Crystal record: RuAgF6 (R-3)

The starting structure is a calculated one from the Alexandria database (agm003763777).

How was it computed?
VASP relaxed the cell in r2SCAN, with PBE PAW potentials (F, Ru_pv, Ag), a 520 eV cutoff, Gaussian smearing of 0.1 eV. That geometry also served for the hybrid HSE06 (VASP). A copy was also relaxed with PBEsol (GPAW).

Computing times, on virtual CPUs of a shared Intel Xeon server
Method | k-points | One run
r2SCAN (VASP) | 6×6×6 | not given
PBEsol (GPAW) | 6×6×6 | 2.7 min on 6 CPUs
revTPSS (VASP) | 6×6×6 | not given
HLE17 (VASP) | 6×6×6 | not given
HSE06 (VASP) | 6×6×6 | not given
One run is the wall time to compute the 8-atom cell from scratch, at fixed geometry with those k-points, plus any analysis of its bands, orbitals and charges, which differs between methods. HSE06 (VASP) takes its exact exchange from every second k-point along each axis.

The spins were started parallel, and another order may lie lower.

Where are the atoms?
The crystal is trigonal (R-3). Its primitive cell in JSON:
{"lattice_angstrom": [[2.5751, 1.4867, 5.0136], [-2.5751, 1.4867, 5.0136], [0.0, -2.9735, 5.0136]], "species": ["F", "F", "F", "F", "F", "F", "Ru", "Ag"], "fractional": [[0.8801, 0.2868, 0.5524], [0.1199, 0.7132, 0.4476], [0.2868, 0.5524, 0.8801], [0.7132, 0.4476, 0.1199], [0.5524, 0.8801, 0.2868], [0.4476, 0.1199, 0.7132], [0.5, 0.5, 0.5], [0.0, 0.0, 0.0]]}

What is known of its stability?
At 0 K, the machine-learned potential SevenNet-0 finds no imaginary vibration in a supercell of 64 atoms.

What does the calculation predict?
Property | r2SCAN | HSE06 | PBEsol
Band gap (eV) | 0.81 | 1.71 | 0.54
Formation energy (eV/atom) | −1.848 | n/a | −1.584
Spin moment per atom (μB) | 0.38 | 0.38 | 0.38
Volume per atom (Å³) | 14.40 | n/a | 14.69

In r2SCAN the conduction edge is mainly Ru d and F p. PBEsol+DMFT in the program w2dynamics has no result, as its self-consistent loop didn't settle.

What has been measured?
A sample of this composition has been made, with a cell that fits P-4c2 (quoted by Mazej et al., 2007).